NbMo3Se7Te (P3m1)

This crystal was modelled from NbW3Se7Te (P3m1; itself made from WSe2 by substitution) by replacing W by Mo.

How was it computed?
We optimised the atoms and lattice with plane-wave r2SCAN+D3(BJ) in VASP, keeping the symmetry. We then ran the hybrid HSE06+D3(BJ) (VASP) on the result. For comparison we relaxed it with rev-vdW-DF2 (VASP).

Computing times, on virtual CPUs of a shared Intel Xeon server
Method | k-points | One run
r2SCAN+D3(BJ) (VASP) | 12×12×1 | not given
r2SCAN+D3(BJ) (GPAW) | 12×12×1 | 13 min on 8 CPUs
rev-vdW-DF2 (VASP) | 12×12×1 | not given
OFR2 (VASP) | 12×12×1 | not given
r2SCAN (GPAW) | 12×12×1 | 10 min on 2 CPUs
HSE06+D3(BJ) (VASP) | 12×12×1 | not given
PBEsol+DMFT (w2dynamics) | 12×12×2 | not given
One run is the wall time to compute the 12-atom cell from scratch, at fixed geometry with those k-points, plus any analysis of its bands, orbitals and charges, which differs between methods. HSE06+D3(BJ) (VASP) takes its exact exchange from every second k-point along each axis. DMFT's k-points and times are for primitive cells, which can have fewer atoms, and one run covers its bands and all the iterations of its loop.

HSE06+D3(BJ) tends to make a metal's bands too wide and its moments too large, so a GGA is often nearer to measurement. The density of states is a broadened average over interpolated bands, and can be 20% or more from the value at the Fermi level itself.

Where are the atoms?
The crystal is trigonal (P3m1). Its primitive cell in fractional coordinates:
a, b, c = 3.37, 3.37, 26.05 Å; α, β, γ = 90°, 90°, 120°
Se 0.3333 0.6667 0.4394
Se 0.6667 0.3333 0.1939
Se 0.3333 0.6667 0.314
Se 0.6667 0.3333 0.0641
Se 0.6667 0.3333 0.6862
Se 0.3333 0.6667 0.8054
Se 0.6667 0.3333 0.5608
Nb 0.3333 0.6667 0.1291
Te 0.3333 0.6667 0.9393
Mo 0.6667 0.3333 0.3767
Mo 0.6667 0.3333 0.8672
Mo 0.3333 0.6667 0.6236

What does the calculation predict?
Property | r2SCAN+D3(BJ) | HSE06+D3(BJ) | rev-vdW-DF2
Formation energy (eV/atom) | −0.738 | n/a | −0.663
Volume per atom (Å³) | 21.36 | n/a | 21.34
Density of states within 0.4 eV of E_F (states/eV per atom) | 0.25 | 0.19 | 0.29

It has no band gap in r2SCAN+D3(BJ). It has none in HSE06+D3(BJ) either. The tight-binding model GFN1-xTB disagrees on the volume per atom, giving 19.26 Å³. Dynamical mean-field theory (PBEsol+DMFT in w2dynamics; U = 3.2 eV and J = 0.53 eV on Mo d; U = 3 eV and J = 0.48 eV on Nb d; a static U of 3 eV on Se p and 2 eV on Te p) describes the paramagnet at 600 K. Such results depend on U and J, and some true Mott insulators stay metals. The paramagnet is a Fermi liquid. It has a mass enhancement of 1.1 and no large unscreened d moment.